Crystal record: SrPt3Ga2 (P6/mmm)

The starting structure is a calculated one from the Open Quantum Materials Database.

Our DFT code relaxed the cell in r2SCAN, with our DFT code's soft PAW datasets, plane waves to 500 eV, Gaussian smearing of 0.1 eV. A copy was also relaxed with the hybrid HSE06 (our DFT code).

Computing times, on virtual CPUs of a shared AMD EPYC server
Method | k-points | One run
r2SCAN (our DFT code) | 8×8×9 | 36 s on 1 CPU
SCAN (VASP) | 8×8×9 | not given
MS1 (VASP) | 8×8×9 | not given
HSE06 (our DFT code) | 7×7×7 | 29 s on 6 CPUs
One run is the wall time to compute the 6-atom cell from scratch, at fixed geometry with those k-points, plus any analysis of its bands, orbitals and charges, which differs between methods.

The plasma energy is the unscreened one, from the bands' slopes on the Fermi surface, which was sampled on a fine grid of its own, and not on the k-mesh. It is not the plasmon's energy, which is shifted by transitions between bands. Among metals that have been measured, Drude fits to optical data mostly come within 10% of such values for simple and noble metals. They are up to about 40% lower for transition metals and their compounds, and lower still for strongly correlated ones. The mean over directions is a root mean square, and can be far from the value in any one direction: here the values in the basal plane and along c differ by a factor of up to 2.7. Spin-orbit coupling can matter with Pt: in tests on metals with 5d elements, it lowered the plasma energy by 5% typically and 17% at most. The resistivity is only the part that phonons cause in a perfect, ordered crystal, by the Boltzmann equation with harmonic phonons and no thermal expansion. In tests, half of 74 compounds measured 1.1 to 2 times r2SCAN's value, or 1.2 to 2.1 times PBEsol's, in part from their defects. A quarter measured more, carbides often several times as much, and a few about a third less than was computed. Spin-orbit coupling is left out, and can matter with Pt: in tests with Ta, W, Re, Ir and Pt, leaving it out put the resistivity 4 to 36% low. The mean over directions is the inverse of the mean conductivity, and is near a polycrystal's value. HSE06 tends to make a metal's bands too wide and its moments too large, so a GGA is often nearer to measurement.

Method | Formation energy (eV/atom) | Volume per atom (Å³) | Resistivity from phonons at 300 K (mean over directions), in μΩ cm | Drude plasma energy (mean over directions), in eV
r2SCAN | −0.946 | 18.36 | 10.4 | 5.76
HSE06 | −1.013 | 18.41 | n/a | n/a

It has no band gap in r2SCAN. It has none in HSE06 either.

At 0 K, r2SCAN finds no imaginary vibration in a supercell of 72 atoms.

{"space_group": "P6/mmm (No. 191)", "abc_angstrom": [5.667, 5.667, 3.962], "angles": [90, 90, 120], "sites": [["Ga", "2c", 0.3333, 0.6667, 0], ["Sr", "1a", 0, 0, 0], ["Pt", "3g", 0, 0.5, 0.5]]}